Relaxed structures: HgZn3S4

In HgZn3S4, every Zn atom was replaced by Mg or Cd. Each began in the structure of HgZn3S4, and the atoms and the lattice relaxed within its symmetry.

HgZn3S4 (R3m), relaxed in r2SCAN+SOC:
{"group": "R3m", "cell": {"a": 3.882, "c": 38.562}, "sites": [["Hg", "3a", 0, 0, 0.9975], ["S", "3a", 0, 0, 0.1862], ["S", "3a", 0, 0, 0.4397], ["S", "3a", 0, 0, 0.6937], ["S", "3a", 0, 0, 0.9325], ["Zn", "3a", 0, 0, 0.2466], ["Zn", "3a", 0, 0, 0.5], ["Zn", "3a", 0, 0, 0.7537]]}

HgMg3S4 (R3m), relaxed in r2SCAN:
{"group": "R3m", "cell": {"a": 4.054, "c": 39.614}, "sites": [["Hg", "3a", 0, 0, 0.9987], ["Mg", "3a", 0, 0, 0.2489], ["Mg", "3a", 0, 0, 0.5003], ["Mg", "3a", 0, 0, 0.7521], ["S", "3a", 0, 0, 0.1869], ["S", "3a", 0, 0, 0.4384], ["S", "3a", 0, 0, 0.6903], ["S", "3a", 0, 0, 0.9344]]}

HgMg3S4 (R3m), relaxed in r2SCAN+SOC:
{"group": "R3m", "cell": {"a": 4.052, "c": 39.546}, "sites": [["Hg", "3a", 0, 0, 0.9988], ["Mg", "3a", 0, 0, 0.249], ["Mg", "3a", 0, 0, 0.5003], ["Mg", "3a", 0, 0, 0.752], ["S", "3a", 0, 0, 0.1869], ["S", "3a", 0, 0, 0.4383], ["S", "3a", 0, 0, 0.6901], ["S", "3a", 0, 0, 0.9346]]}

HgCd3S4 (R3m), held on the lattice of HgZn3S4, relaxed in r2SCAN:
{"group": "R3m", "cell": {"a": 3.884, "c": 38.634}, "sites": [["Cd", "3a", 0, 0, 0.2497], ["Cd", "3a", 0, 0, 0.5003], ["Cd", "3a", 0, 0, 0.7506], ["Hg", "3a", 0, 0, 0.0009], ["S", "3a", 0, 0, 0.0629], ["S", "3a", 0, 0, 0.3113], ["S", "3a", 0, 0, 0.5619], ["S", "3a", 0, 0, 0.8123]]}
